Relaxed structures: TaW5

Films of TaW5 with (100) faces were cut to different thicknesses. Each has the bulk's composition, and bare surfaces. The in-plane lattice was held at the bulk's, and all atoms relaxed.

The (100) surface of TaW5 (C2/m), 4.8 Å film, relaxed in r2SCAN:
6
Lattice="6.3741 0 0 0 3.1856 0 0 0 16.2083" pbc="T T F"
W 3.395 0 6.612
W 6.17 0 6.612
Ta 1.596 1.593 8.104
W 4.783 1.593 8.104
W 3.395 0 9.596
W 6.17 0 9.596

The (100) surface of TaW5 (C2/m), 4.8 Å film, relaxed in PBEsol:
6
Lattice="6.3424 0 0 0 3.1697 0 0 0 16.2083" pbc="T T F"
W 3.318 0 6.639
W 6.201 0 6.639
Ta 1.588 1.585 8.104
W 4.759 1.585 8.104
W 3.317 0 9.569
W 6.2 0 9.569

The (100) surface of TaW5 (C2/m), 9.5 Å film, relaxed in r2SCAN:
12
Lattice="6.3741 0 0 0 3.1856 0 0 0 20.9688" pbc="T T F"
W 3.486 0 6.603
W 6.076 0 6.593
Ta 1.593 1.593 7.98
W 4.785 1.593 8.193
W 0.012 0 9.701
W 3.178 0 9.719
W 1.61 1.593 11.249
W 4.775 1.593 11.268
W 0.002 0 12.776
Ta 3.194 0 12.988
W 1.302 1.593 14.366
W 5.085 1.593 14.376

The (100) surface of TaW5 (C2/m), 9.5 Å film, relaxed in PBEsol:
12
Lattice="6.3424 0 0 0 3.1697 0 0 0 20.9688" pbc="T T F"
W 3.449 0 6.623
W 6.066 0 6.612
Ta 1.586 1.585 7.993
W 4.762 1.585 8.205
W 0.014 0 9.699
W 3.16 0 9.717
W 1.603 1.585 11.252
W 4.749 1.585 11.27
W 0.001 0 12.764
Ta 3.177 0 12.976
W 1.314 1.585 14.346
W 5.04 1.585 14.357

The (100) surface of TaW5 (C2/m), 14.3 Å film, relaxed in r2SCAN:
18
Lattice="6.3741 0 0 0 3.1856 0 0 0 25.7292" pbc="T T F"
W 3.502 0 6.57
W 6.077 0 6.575
Ta 1.6 1.593 7.956
W 4.785 1.593 8.185
W 0.017 0 9.704
W 3.177 0 9.7
W 1.584 1.593 11.245
W 4.804 1.593 11.266
W 0.004 0 12.865
Ta 3.191 0 12.865
W 1.578 1.593 14.463
W 4.799 1.593 14.484
W 3.206 0 16.029
W 6.366 0 16.026
W 1.598 1.593 17.544
Ta 4.783 1.593 17.774
W 0.306 0 19.154
W 2.881 0 19.159

The (100) surface of TaW5 (C2/m), 14.3 Å film, relaxed in PBEsol:
18
Lattice="6.3424 0 0 0 3.1697 0 0 0 25.7292" pbc="T T F"
W 3.465 0 6.604
W 6.069 0 6.609
Ta 1.591 1.585 7.976
W 4.761 1.585 8.208
W 0.019 0 9.715
W 3.16 0 9.71
W 1.578 1.585 11.256
W 4.779 1.585 11.278
W 0.004 0 12.865
Ta 3.176 0 12.865
W 1.572 1.585 14.451
W 4.773 1.585 14.473
W 3.191 0 16.019
W 6.333 0 16.014
W 1.59 1.585 17.521
Ta 4.76 1.585 17.753
W 0.282 0 19.12
W 2.886 0 19.125

The (100) surface of TaW5 (C2/m), 19.0 Å film, relaxed in r2SCAN:
24
Lattice="6.3741 0 0 0 3.1856 0 0 0 30.4896" pbc="T T F"
W 3.499 0 6.562
W 6.076 0 6.568
Ta 1.595 1.593 7.947
W 4.782 1.593 8.174
W 0.015 0 9.689
W 3.174 0 9.686
W 1.583 1.593 11.235
W 4.803 1.593 11.255
W 0.002 0 12.853
Ta 3.193 0 12.852
W 1.583 1.593 14.467
W 4.804 1.593 14.467
W 0.021 0 16.023
W 3.175 0 16.023
W 1.602 1.593 17.637
Ta 4.785 1.593 17.638
W 3.176 0 19.234
W 0.021 0 19.254
W 1.59 1.593 20.801
W 4.804 1.593 20.804
W 3.197 0 22.315
Ta 0.009 0 22.542
W 1.902 1.593 23.922
W 4.479 1.593 23.928

The (100) surface of TaW5 (C2/m), 19.0 Å film, relaxed in PBEsol:
24
Lattice="6.3424 0 0 0 3.1697 0 0 0 30.4896" pbc="T T F"
W 3.461 0 6.606
W 6.067 0 6.612
Ta 1.588 1.585 7.98
W 4.758 1.585 8.208
W 0.016 0 9.712
W 3.157 0 9.709
W 1.577 1.585 11.257
W 4.778 1.585 11.277
W 0.002 0 12.863
Ta 3.177 0 12.862
W 1.577 1.585 14.469
W 4.779 1.585 14.468
W 0.02 0 16.02
W 3.16 0 16.021
W 1.594 1.585 17.626
Ta 4.762 1.585 17.627
W 0.019 0 19.233
W 3.161 0 19.213
W 1.58 1.585 20.777
W 4.782 1.585 20.78
W 3.181 0 22.282
Ta 0.009 0 22.51
W 1.872 1.585 23.877
W 4.478 1.585 23.884
